Relaxed structures: Be4I5Br3

Hydrostatic pressure was applied to Be4I5Br3. The atoms and the lattice relaxed at each pressure.

Be4I5Br3 (P1), at 0.5 GPa, relaxed in r2SCAN+D3(BJ) (VASP):
12
Lattice="-1.9146 6.5482 0.0259 6.8045 0.0257 0.0235 0.039 0.0506 -8.2079" pbc="T T T"
I -1.388 5.013 -7.258
Be 0.585 0.872 -7.232
I 2.835 1.727 -7.116
I -0.426 1.747 -5.227
Be 1.841 2.556 -5.076
Br 2.014 4.733 -4.878
I 2.911 1.756 -3.066
Be 3.066 4.164 -3.041
I 5.353 4.935 -2.987
Br 2.217 5.045 -1.224
Be 4.268 5.786 -1.012
Br 6.295 1.414 -0.834

Be4I5Br3 (P1), at 0.5 GPa, relaxed in PBE+D3(BJ) (VASP):
12
Lattice="-1.9108 6.4905 0.032 6.75 0.0135 0.0305 0.0298 0.0395 -8.1209" pbc="T T T"
Be 0.572 0.853 -7.153
I -1.392 4.943 -7.164
I 2.82 1.694 -7.044
I -0.447 1.72 -5.156
Be 1.816 2.522 -5.019
Br 1.984 4.7 -4.837
I 2.883 1.715 -3.019
Be 3.03 4.117 -3.001
I 5.312 4.878 -2.955
Br 2.17 4.984 -1.182
Be 4.223 5.724 -0.987
Br 6.244 1.411 -0.833

Be4I5Br3 (P1), at 1 GPa, relaxed in r2SCAN+D3(BJ) (VASP):
12
Lattice="-1.8863 6.4675 0.0486 6.7229 0.031 0.0449 0.0126 0.0137 -8.1137" pbc="T T T"
Be 0.558 0.832 -7.148
I -1.38 4.899 -7.146
I 2.806 1.676 -7.033
I -0.454 1.691 -5.143
Be 1.805 2.506 -5.004
Br 1.977 4.682 -4.815
I 2.865 1.703 -2.998
Be 3.018 4.105 -2.976
I 5.304 4.86 -2.923
Br 2.166 4.976 -1.158
Be 4.215 5.718 -0.96
Br 6.214 1.425 -0.817

Be4I5Br3 (P1), at 1 GPa, relaxed in PBE+D3(BJ) (VASP):
12
Lattice="-1.8823 6.4097 0.0527 6.6696 0.0193 0.0499 0.0059 0.0058 -8.0284" pbc="T T T"
Be 0.547 0.816 -7.071
I -1.38 4.832 -7.056
I 2.793 1.646 -6.964
I -0.474 1.666 -5.074
Be 1.782 2.474 -4.949
Br 1.948 4.65 -4.776
I 2.84 1.664 -2.954
Be 2.983 4.059 -2.94
I 5.264 4.806 -2.895
Br 2.121 4.917 -1.121
Be 4.171 5.657 -0.939
Br 6.164 1.422 -0.817

Be4I5Br3 (P1), at 1.5 GPa, relaxed in r2SCAN+D3(BJ) (VASP):
12
Lattice="-1.8658 6.4031 0.0644 6.6584 0.0331 0.0597 -0.0057 -0.0122 -8.0375" pbc="T T T"
Be 0.539 0.804 -7.08
I -1.372 4.812 -7.057
I 2.783 1.637 -6.967
I -0.475 1.648 -5.077
Be 1.778 2.468 -4.948
Br 1.949 4.642 -4.767
I 2.83 1.662 -2.946
Be 2.979 4.058 -2.928
I 5.264 4.8 -2.874
Br 2.125 4.92 -1.11
Be 4.172 5.661 -0.922
Br 6.15 1.431 -0.806

Be4I5Br3 (P1), at 1.5 GPa, relaxed in PBE+D3(BJ) (VASP):
12
Lattice="-1.8624 6.3466 0.0672 6.6062 0.0211 0.0632 -0.0106 -0.018 -7.9521" pbc="T T T"
Be 0.529 0.79 -7.004
I -1.372 4.748 -6.968
I 2.772 1.609 -6.898
I 6.113 1.646 -4.945
Be 1.756 2.437 -4.894
Br 1.92 4.612 -4.729
I 2.806 1.624 -2.903
Be 2.945 4.013 -2.892
I -1.381 4.726 -2.912
Br 2.08 4.861 -1.074
Be 4.128 5.602 -0.903
Br 6.101 1.429 -0.808
